Computed properties of V2CuNi (C2/m)

V2CuNi was built from VNi (Pmma) by replacing 50% of the Ni by Cu in an ordered pattern.

How was it computed?
r2SCAN: meta-GGA DFT (VASP), gave the structure
SevenNet-l3i5: machine-learned potential, relaxed for itself
N12: plane-wave DFT (VASP), at the r2SCAN geometry

Computing times, on virtual CPUs of a shared Intel Xeon server
Method | k-points | One run
r2SCAN (VASP) | 9×9×9 | not given
r2SCAN (GPAW) | 9×9×9 | 12 min on 8 CPUs
N12 (VASP) | 9×9×9 | not given
SevenNet-l3i5 | n/a | 1.1 s on 1 CPU
One run is the wall time to compute the 8-atom cell from scratch, at fixed geometry with those k-points, plus any analysis of its bands, orbitals and charges, which differs between methods.

A machine-learned potential finds that this structure, once disturbed, distorts and gains at least 7 meV per atom. The properties listed below are for a state with no moment on Ni. N12 is a nonseparable gradient functional of the Minnesota family, fitted to molecules and solids. The density of states is a broadened average over interpolated bands, and can be 20% or more from the value at the Fermi level itself.

Where are the atoms?
The crystal is monoclinic (C2/m). Its primitive cell in extended XYZ format, in Å:
8
Lattice="-4.2007 2.4608 0.0121 4.2007 2.4608 -0.0121 0.0133 -2.4608 -4.6289" pbc="T T T"
V -1.041 0.011 -3.847
V 3.16 -0.011 -3.859
V 1.054 2.45 -0.782
V -3.147 2.472 -0.77
Ni -1.041 1.23 -1.58
Ni 1.054 1.23 -3.049
Cu 3.152 1.23 -1.61
Cu -3.138 1.23 -3.019

What does the calculation predict?
Formation energy (eV/atom): r2SCAN gives 0.000, SevenNet-l3i5 gives −0.009
Volume per atom (Å³): r2SCAN gives 11.96, SevenNet-l3i5 gives 12.05
Density of states within 0.4 eV of E_F (states/eV per atom): r2SCAN gives 1.00, N12 gives 1.12

It has no band gap in r2SCAN, and the states at the Fermi level are mainly V d and Ni d.

What is known of its stability?
At 0 K, SevenNet-l3i5 finds it unstable against strain.